Crystal record: Fe2Pt3Mn2 (C2/m)

This crystal was modelled from Fe2Pt3Ni2 (C2/m; itself made from Ni by substitution) by replacing Ni by Mn.

How was it computed?
PBEsol: plane-wave DFT, gave the structure
HSE06: hybrid DFT, relaxed for itself
MACE-MPA-0: machine-learned potential, relaxed for itself

Computing times, on virtual CPUs of a shared AMD EPYC server
Method | k-points | One run
PBEsol | 15×15×5 | 3.1 min on 2 CPUs
r2SCAN | 15×15×5 | 2.8 min on 2 CPUs
HSE06 | 12×12×4 | 73 s on 16 CPUs
MACE-MPA-0 | n/a | under 1 s on 1 CPU
PBEsol+DMFT (w2dynamics) | 14×14×4 | not given
One run is the wall time to compute the 7-atom cell from scratch, at fixed geometry with those k-points, plus any analysis of its bands, orbitals and charges, which differs between methods. DMFT's k-points and times are for primitive cells, which can have fewer atoms, and one run covers its bands and all the iterations of its loop.

The formation energy's elemental references include antiferromagnetic fcc Mn. HSE06 tends to make a metal's bands too wide and its moments too large, so a GGA is often nearer to measurement. The density of states is a broadened average over interpolated bands, and can be 20% or more from the value at the Fermi level itself. Bulk Fe2Pt3Mn2 was computed with parallel spins. At its relaxed geometry under PBEsol, the lower of two antiparallel starts ends about 30 meV per magnetic atom lower, so the moment, gap and stability given are not the ground state's.

Where are the atoms?
The crystal is monoclinic (C2/m). Its primitive cell in fractional coordinates:
a, b, c = 4.782, 4.782, 7.57 Å; α, β, γ = 92.87°, 92.87°, 33.5°
Fe 0.7125 0.7125 0.3725
Fe 0.2875 0.2875 0.6275
Mn 0.4214 0.4214 0.2116
Mn 0.5786 0.5786 0.7884
Pt 0.8593 0.8593 0.911
Pt 0.1407 0.1407 0.089
Pt 0 0 0.5

What does the calculation predict?
Property | PBEsol | HSE06 | MACE-MPA-0
Formation energy (eV/atom) | −0.101 | −0.512 | −0.221
Spin moment per atom (μB) | 1.94 | 2.30 | n/a
Volume per atom (Å³) | 13.63 | 14.90 | 14.21
Bulk modulus (GPa) | n/a | n/a | 166
Density of states at E_F (states/eV per atom) | 0.84 | 0.31 | n/a

It has no band gap in PBEsol, and the states at the Fermi level are mainly Mn d, Fe d and Pt d. It has none in HSE06 either. Dynamical mean-field theory (PBEsol+DMFT in w2dynamics; U = 6.6 eV and J = 0.82 eV on Fe d; U = 6 eV and J = 0.76 eV on Mn d) describes the paramagnet at 600 K. Such results depend on U and J. The paramagnet is a bad metal, in which d electrons of Mn scatter too strongly to form quasiparticles, so it has no mass enhancement. It has unscreened d moments of up to 3.7 μB.

What is known of its stability?
At 0 K, MACE-MPA-0 finds no imaginary vibration in a supercell of 56 atoms.